Relaxed structures: TaAl3

The outermost plane of Al on both faces of a (100) film of TaAl3 was replaced by Cu, Ga or In. The film has 16 atoms in its cell. They relaxed, at the in-plane lattice that an earlier step gave it.

A (100) film of TaAl3, about 8 Å thick, with Cu for the outermost Al, relaxed in PBE (GPAW):
16
Lattice="8.573 0 0 0 3.8614 0 0 0 18.8922" pbc="T T F"
Cu 2.246 0 6.72
Cu 6.327 0 6.72
Cu 0 1.931 6.699
Ta 4.287 1.931 6.676
Ta 0 0 8.476
Al 4.287 0 8.502
Al 2.136 1.931 8.46
Al 6.437 1.931 8.46
Al 2.15 0 10.433
Al 6.423 0 10.433
Al 0 1.931 10.39
Ta 4.287 1.931 10.416
Ta 0 0 12.216
Cu 4.287 0 12.193
Cu 2.04 1.931 12.172
Cu 6.533 1.931 12.172

A (100) film of TaAl3, about 8 Å thick, with In for the outermost Al, relaxed in PBE (GPAW):
16
Lattice="8.573 0 0 0 3.8614 0 0 0 18.8922" pbc="T T F"
In 0 1.931 6.112
In 2.232 0 6.223
In 6.341 0 6.223
Ta 4.287 1.931 6.705
Ta 0 0 8.488
Al 2.124 1.931 8.482
Al 6.449 1.931 8.482
Al 4.287 0 8.552
Al 0 1.931 10.34
Al 2.162 0 10.41
Al 6.411 0 10.41
Ta 4.287 1.931 10.404
Ta 0 0 12.187
In 2.054 1.931 12.669
In 6.519 1.931 12.669
In 4.287 0 12.78
